In3GaAs2Sb2 (C2/m)

The starting structure is that of InSb (Fm-3m), with 1/2 of the Sb replaced by As and 1/4 of the In replaced by Ga in one ordered arrangement.

Method
The geometry is from r2SCAN (our DFT code, 500 eV cutoff) under symmetry constraints. Values from the hybrid HSE06 (our DFT code), PBEsol (our DFT code) and the machine-learned potential PET-OMat-S follow a separate relaxation.

Computing times, on virtual CPUs of a shared AMD EPYC server
Method | k-points | One run
r2SCAN (our DFT code) | 9×9×5 | 2.1 min on 1 CPU
PBEsol (our DFT code) | 9×9×5 | 85 s on 1 CPU
r2SCAN-L (VASP) | 9×9×5 | not given
r2SCAN+SOC (our DFT code) | 9×9×5 | 77 s on 4 CPUs
HSE06 (our DFT code) | 7×7×4 | 56 s on 6 CPUs
PET-OMat-S | n/a | under 1 s on 1 CPU
One run is the wall time to compute the 8-atom cell from scratch, at fixed geometry with those k-points, plus any analysis of its bands, orbitals and charges, which differs between methods.

HSE06 tends to make a metal's bands too wide and its moments too large, so a GGA is often nearer to measurement. The density of states is a broadened average over interpolated bands, and can be 20% or more from the value at the Fermi level itself.

Structure
The crystal is monoclinic, C2/m (No. 12), with a = 13.807 Å, b = 4.018 Å, c = 7.236 Å, β = 102.4°. Its sites are Ga 2d (0, 1/2, 1/2); As 4i (0.1143, 0, 0.385); In 2a (0, 0, 0), 4i (0.2660, 0, 0.718); Sb 4i (0.3720, 0, 0.142).

Stability
At 0 K, PBEsol finds no imaginary vibration at the zone centre, though PET-OMat-S finds a vibration that is very soft or unstable.

Properties
Property | Method and value
Formation energy (eV/atom) | r2SCAN gives −0.050, HSE06 gives −0.013, PBEsol gives −0.010, PET-OMat-S gives 0.018
Volume per atom (Å³) | r2SCAN gives 24.50, HSE06 gives 24.39, PBEsol gives 23.87, PET-OMat-S gives 25.06
Bulk modulus (GPa) | HSE06 gives 60, PBEsol gives 64, PET-OMat-S gives 50
Density of states at E_F (states/eV per atom) | r2SCAN gives 0.49, HSE06 gives 0.40, PBEsol gives 0.47
Shear modulus (GPa) | HSE06 gives 24, PBEsol gives 22, PET-OMat-S gives 18
Debye temperature from elasticity (K) | HSE06 gives 215, PBEsol gives 206, PET-OMat-S gives 189

It has no band gap in r2SCAN. It has none in HSE06 either.